Tl2PtBr5F (I4mm)

Tl2PtBr5F was modelled from Tl2PtCl6 (Fm-3m) by replacing 83.3% of the Cl by Br in an ordered pattern, then replacing Cl by F.

r2SCAN: meta-GGA DFT (our DFT code), gave the structure
HSE06: hybrid DFT (VASP), at the r2SCAN geometry
PBEsol: plane-wave DFT (our DFT code), relaxed for itself

Computing times, on virtual CPUs of a shared AMD EPYC server
Method | k-points | One run
r2SCAN (our DFT code) | 5×5×5 | 75 s on 1 CPU
PBEsol (our DFT code) | 5×5×5 | 62 s on 1 CPU
HSE06 (VASP) | 3×3×3 | not given
One run is the wall time to compute the 9-atom cell from scratch, at fixed geometry with those k-points, plus any analysis of its bands, orbitals and charges, which differs between methods.

A machine-learned potential finds that this structure, once disturbed, distorts and gains at least 14 meV per atom. Spin-orbit coupling is left out of the properties listed below, though the crystal holds Pt and Tl. The formation energy's elemental references include the Br2 molecule.

The crystal is tetragonal (I4mm). Its primitive cell in extended XYZ format, in Å:
9
Lattice="0 4.9621 5.1557 5.1557 0 5.1557 5.1557 4.9621 0" pbc="T T T"
Br 2.472 4.885 5.156
Br 7.84 4.885 5.156
Br 5.156 2.393 5.156
Br 5.156 4.885 2.472
Br 5.156 4.885 7.84
F 5.156 7.891 5.156
Pt 5.156 9.881 5.156
Tl 2.578 2.477 2.578
Tl 7.733 7.439 7.733

Pt has 5 Br at 2.44 to 2.47 and 1 F at 1.99 Å.

At 0 K, r2SCAN finds it unstable, with imaginary vibration at the zone centre (down to 30i cm⁻¹).

Property | r2SCAN | HSE06 | PBEsol
Band gap (eV) | 1.55 | 2.29 | 1.16
Formation energy (eV/atom) | −0.979 | n/a | −0.847
Volume per atom (Å³) | 29.31 | n/a | 27.76
Bulk modulus (GPa) | n/a | n/a | 18
Harmonic-mean electron mass (m_e) | 0.584 | n/a | 0.494
Long-wavelength refractive index | 2.13 | n/a | n/a

In r2SCAN the gap is nearly direct; the valence edge is mainly Br p; the conduction edge is mainly Br p and Pt d.